La2In2SeS5 (Cm)

This crystal was built from YInSe3 (P3m1) by replacing 83.3% of the Se by S in an ordered pattern, then replacing Y by La.

How was it computed?
We optimised the atoms and lattice with plane-wave HSE06+D3 in VASP, keeping the symmetry. For comparison we relaxed it with r2SCAN+D3(BJ) (VASP).

Computing times, on virtual CPUs of a shared Intel Xeon server
Method | k-points | One run
HSE06+D3 (VASP) | 3×2×3 | 5.2 min on 16 CPUs
r2SCAN+D3(BJ) (VASP) | 6×4×6 | 4.3 min on 8 CPUs
B1WC (VASP) | 3×2×3 | 3.4 min on 16 CPUs
One run is the wall time to compute the 10-atom cell from scratch, at fixed geometry with those k-points, plus any analysis of its bands, orbitals and charges, which differs between methods. Semilocal runs correct the energies, forces and stresses of HSE06+D3 (VASP) for a coarse k-mesh, and a single run's time leaves them out.

The formation energy's elemental references include the S8 molecule. HSE06+D3 (VASP): In tests on layered crystals, this functional mostly had a layer's own lattice within 1%, but put the layers 2 to 3% too far apart. The HSE06+D3 k-mesh is coarse, which can put its gap about 0.1 eV off.

What does the calculation predict?
Band gap (eV): HSE06+D3 gives 1.23, r2SCAN+D3(BJ) gives 0.65
Formation energy (eV/atom): r2SCAN+D3(BJ) gives −1.537
Volume per atom (Å³): HSE06+D3 gives 28.13, r2SCAN+D3(BJ) gives 27.57

In HSE06+D3 the valence edge is mainly Se p and S p. Local-orbital optB88-vdW in the program SIESTA disagrees on the band gap, giving 0.28 eV. optPBE-vdW typically makes a semiconductor's gap 1.0 eV too narrow. OptPBE-vdW in the program VASP disagrees on the band gap, giving 0.33 eV.

What is known of its stability?
At 0 K, the machine-learned potential PET-OMat-S+D3(BJ) finds a vibration that is very soft or unstable.

Where are the atoms?
data_La2In2SeS5
_symmetry_space_group_name_H-M 'Cm'
_symmetry_Int_Tables_number 8
_cell_length_a 19.808
_cell_length_b 4.196
_cell_length_c 7.275
_cell_angle_alpha 90
_cell_angle_beta 111.5
_cell_angle_gamma 90
loop_
_atom_site_label
_atom_site_fract_x
_atom_site_fract_y
_atom_site_fract_z
S1 0.7337 0 0.7359
S2 0.2325 0 0.2302
S3 0.4113 0 0.0777
S4 0.9085 0 0.5759
S5 0.5743 0 0.9054
Se1 0.0846 0 0.4199
La1 0.0035 0 0.0005
La2 0.5005 0 0.5034
In1 0.2805 0 0.9466
In2 0.7773 0 0.4445